Orthorhombic AgCoVO4 from first principles

The starting structure is that of AgMnVO4 (Pnma), with Mn replaced by Co.

VASP relaxed the atoms and the lattice in PBE+U, with PBE PAW potentials (O, V_pv, Co, Ag), a 520 eV cutoff, Gaussian smearing of 0.05 eV, U = 3.25 eV on V d, U = 3.32 eV on Co d and 3×4×4 k-points along the computed cell's own vectors. r2SCAN was run once at that geometry, with no U, from the same starting spins. The spins are collinear and spin–orbit coupling is left out, so no moment has an orbital part. An atom's moment is the part within a sphere round it, so the atoms' moments needn't add up to the cell's. In a test, such moments on V to Ni lay typically 0.2 to 0.4 μB from measured ordered moments. In a test, a search of spin orders like the one below ended with antiparallel spins for three in four known antiferromagnets, and with parallel ones for seven in eight ferromagnets.

Computing times, on virtual CPUs of a shared server
Method | k-points | Work | Runs | Total CPU time
PBE+U (VASP) | 3×4×4 | 1 cell of 28 atoms, relaxed | 14 | 41 h
r2SCAN (VASP) | 3×4×4 | 1 cell of 28 atoms, fixed geometry | 1 | 3.6 h
A total includes any relaxation, mostly from another method's geometry, and further runs for band edges, spin states, other properties or references, whose cells and meshes can differ.

The PBE+U formation energy is against the pure elements, each relaxed by the same method but with no U on V or Co. It includes the fitted corrections of Wang et al. (2021) that the Materials Project uses: −0.687 eV for each O, −1.700 eV for each V and −1.638 eV for each Co. In a test on known compounds, such values lay typically 0.05 eV per atom from measured enthalpies, and over 0.18 in one case of ten. It doesn't show whether the crystal is stable against other compounds.

The crystal is orthorhombic, Pnma (No. 62), with a = 9.544 Å, b = 6.788 Å, c = 5.366 Å. These and the sites are of the conventional cell, and the computed one has 28 atoms.

Element | Site | Position | Spin moment in PBE+U (μB) | Spin moment in r2SCAN (μB)
O | 4c | 0.1319, 3/4, 0.0622 | 0.04 | 0.06
O | 4c | 0.1154, 1/4, 0.2165 | 0.03 | 0.04
O | 8d | 0.1151, 0.0491, 0.6899 | 0.02 | 0.04
V | 4c | 0.1792, 1/4, 0.5264 | 0.11 | 0.09
Co | 4a | 0, 0, 0 | 2.72 | 2.68
Ag | 4c | 0.3488, 1/4, 0.0004 | 0.00 | 0.01

Property | Method and value
Net spin moment of the 28-atom cell | PBE+U gives 12.00 μB, r2SCAN gives 12.00 μB
Formation energy | PBE+U gives −1.632 eV/atom
Volume | PBE+U gives 12.41 Å³ per atom

In PBE+U the state given has parallel spins, and a gap at the computed k-points. Its spins started with sizes of 3 μB on V and 4 μB on Co. The crystal was first relaxed from a start with parallel spins, and two other patterns of signs were then tried at that geometry. The first state is the one given. The nearest other had antiparallel spins that cancel, and lay 48 meV per atom of Co above it. An order that wasn't tried may lie lower. The same was done from low starting moments on Co, which ended 120 meV per atom higher, with up to 1.0 μB on Co. The relaxation kept the symmetry of the atoms and their starting spins. Any distortions of under 0.02 Å were then averaged out.